Tetragonal Hf2Cu3 from first principles

Hf2Cu3 was derived from Ti2Cu3 (P4/nmm) by replacing Ti by Hf.

GPAW relaxed the cell in PBEsol, with GPAW's PBE PAW data sets, plane waves to 550 eV, Gaussian smearing of 0.1 eV. That geometry also served for r2SCAN (VASP). A copy was also relaxed with the machine-learned potential SevenNet-0.

Computing times, on virtual CPUs of a shared Intel Xeon server
Method | k-points | One run
PBEsol (GPAW) | 10×10×2 | 88 s on 8 CPUs
r2SCAN (VASP) | 10×10×2 | not given
SevenNet-0 | n/a | under 1 s on 1 CPU
One run is the wall time to compute the 10-atom cell from scratch, at fixed geometry with those k-points, plus any analysis of its bands, orbitals and charges, which differs between methods.

The density of states is a broadened average over interpolated bands, and can be 20% or more from the value at the Fermi level itself.

Formation energy (eV/atom): PBEsol gives −0.155, SevenNet-0 gives −0.140
Volume per atom (Å³): PBEsol gives 15.41, SevenNet-0 gives 15.95
Bulk modulus (GPa): SevenNet-0 gives 140
Density of states within 0.4 eV of E_F (states/eV per atom): PBEsol gives 0.45, r2SCAN gives 0.41

It has no band gap in PBEsol, and the states at the Fermi level are mainly Hf d and Cu d.

At 0 K, SevenNet-0 finds no imaginary vibration in a supercell of 40 atoms.

The crystal is tetragonal (P4/nmm). Its primitive cell in POSCAR format:
Hf2Cu3
1.0
3.2424 0 0
0 3.2424 0
0 0 14.6539
Hf Cu
4 6
Direct
0.5 0 0.067
0 0.5 0.933
0.5 0 0.6437
0 0.5 0.3563
0.5 0 0.2556
0 0.5 0.7444
0.5 0 0.4592
0 0.5 0.5408
0.5 0 0.8278
0 0.5 0.1722